Ca2VGe2O8 (P4bm)

The starting structure is that of Sr2TiSi2O8 (P4bm), with Ti replaced by V, Sr replaced by Ca, and Si replaced by Ge.

VASP relaxed the atoms and the lattice in PBE+U, with PBE PAW potentials (O, Ca_pv, V_pv, Ge_d), a 520 eV cutoff, Gaussian smearing of 0.05 eV, U = 3.25 eV on V d and 3×3×5 k-points along the computed cell's own vectors. r2SCAN was run once at that geometry, with no U, from the same starting spins. The spins are collinear and spin–orbit coupling is left out, so no moment has an orbital part. An atom's moment is the part within a sphere round it, so the atoms' moments needn't add up to the cell's. In a test, such moments on V to Ni lay typically 0.2 to 0.4 μB from measured ordered moments. In a test, a search of spin orders like the one below ended with antiparallel spins for three in four known antiferromagnets, and with parallel ones for seven in eight ferromagnets.

Computing times, on virtual CPUs of a shared server
Method | k-points | Work | Runs | Total CPU time
PBE+U (VASP) | 3×3×5 | 1 cell of 26 atoms, relaxed | 3 | 98 min
r2SCAN (VASP) | 3×3×5 | 1 cell of 26 atoms, fixed geometry | 1 | 69 min
A total includes any relaxation, mostly from another method's geometry, and further runs for band edges, spin states, other properties or references, whose cells and meshes can differ.

A machine-learned potential finds that the relaxed structure, once disturbed, distorts and gains about 53 meV per atom or more. The PBE+U formation energy is against the pure elements, each relaxed by the same method but with no U on V. It includes the fitted corrections of Wang et al. (2021) that the Materials Project uses: −0.687 eV for each O and −1.700 eV for each V. In a test on known compounds, such values lay typically 0.05 eV per atom from measured enthalpies, and over 0.18 in one case of ten. It doesn't show whether the crystal is stable against other compounds.

Net spin moment of the 26-atom cell: PBE+U gives 2.00 μB, r2SCAN gives 2.00 μB
Formation energy: PBE+U gives −2.575 eV/atom
Volume: PBE+U gives 14.66 Å³ per atom

In PBE+U the state given has parallel spins, and a gap at the computed k-points. Its spins started with sizes of 3 μB on V. The crystal was first relaxed from a start with parallel spins, and one other pattern of signs was then tried at that geometry. The first state is the one given. The other had antiparallel spins that cancel, and lay within 1 meV per atom of V of it, above or below. So small a difference leaves the true order open. The relaxation kept the symmetry of the atoms and their starting spins. Any distortions of under 0.02 Å were then averaged out.

The crystal is tetragonal (P4bm). Its 26-atom cell in extended XYZ format, in Å:
26
Lattice="8.5734 0 0 0 8.5734 0 0 0 5.1854" pbc="T T T"
O 4.287 0 3.489
O 0 4.287 3.489
O 3.114 7.4 0.988
O 5.46 1.173 0.988
O 7.4 5.46 0.988
O 1.173 3.114 0.988
O 1.632 7.744 3.608
O 6.942 0.83 3.608
O 5.918 5.117 3.608
O 2.655 3.457 3.608
O 0.83 1.632 3.608
O 7.744 6.942 3.608
O 3.457 5.918 3.608
O 5.117 2.655 3.608
O 4.287 4.287 1.245
O 0 0 1.245
Ca 1.546 5.833 5.006
Ca 7.027 2.741 5.006
Ca 5.833 7.027 5.006
Ca 2.741 1.546 5.006
V 4.287 4.287 2.911
V 0 0 2.911
Ge 3.117 7.404 2.714
Ge 5.456 1.17 2.714
Ge 7.404 5.456 2.714
Ge 1.17 3.117 2.714

Spin moments in μB, in the same order of atoms:
PBE+U: 0.00 0.00 0.00 0.00 0.00 0.00 0.00 0.00 0.00 0.00 0.00 0.00 0.00 0.00 −0.09 −0.09 0.01 0.01 0.01 0.01 1.04 1.04 0.00 0.00 0.00 0.00
r2SCAN: 0.00 0.00 0.00 0.00 0.00 0.00 0.00 0.00 0.00 0.00 0.00 0.00 0.00 0.00 −0.11 −0.11 0.01 0.01 0.01 0.01 1.02 1.02 0.00 0.00 0.00 0.00